Relaxed structures: YPb2TaO6

Hydrostatic pressure was applied to YPb2TaO6. The atoms and the lattice relaxed at each pressure.

YPb2TaO6 (P4/mmm), at 4 GPa, relaxed in PBE (VASP):
{"group": "P4/mmm", "cell": {"a": 4.182, "c": 8.357}, "sites": [["O", "2e", 0, 0.5, 0.5], ["O", "2f", 0, 0.5, 0], ["O", "2h", 0.5, 0.5, 0.2316], ["Pb", "2g", 0, 0, 0.275], ["Ta", "1c", 0.5, 0.5, 0], ["Y", "1d", 0.5, 0.5, 0.5]]}

YPb2TaO6 (P4/mmm), at 8 GPa, relaxed in PBE (VASP):
{"group": "P4/mmm", "cell": {"a": 4.15, "c": 8.289}, "sites": [["O", "2e", 0, 0.5, 0.5], ["O", "2f", 0, 0.5, 0], ["O", "2h", 0.5, 0.5, 0.2325], ["Pb", "2g", 0, 0, 0.2748], ["Ta", "1c", 0.5, 0.5, 0], ["Y", "1d", 0.5, 0.5, 0.5]]}

YPb2TaO6 (P4/mmm), at 12 GPa, relaxed in PBE (VASP):
{"group": "P4/mmm", "cell": {"a": 4.12, "c": 8.228}, "sites": [["O", "2e", 0, 0.5, 0.5], ["O", "2f", 0, 0.5, 0], ["O", "2h", 0.5, 0.5, 0.2332], ["Pb", "2g", 0, 0, 0.2745], ["Ta", "1c", 0.5, 0.5, 0], ["Y", "1d", 0.5, 0.5, 0.5]]}
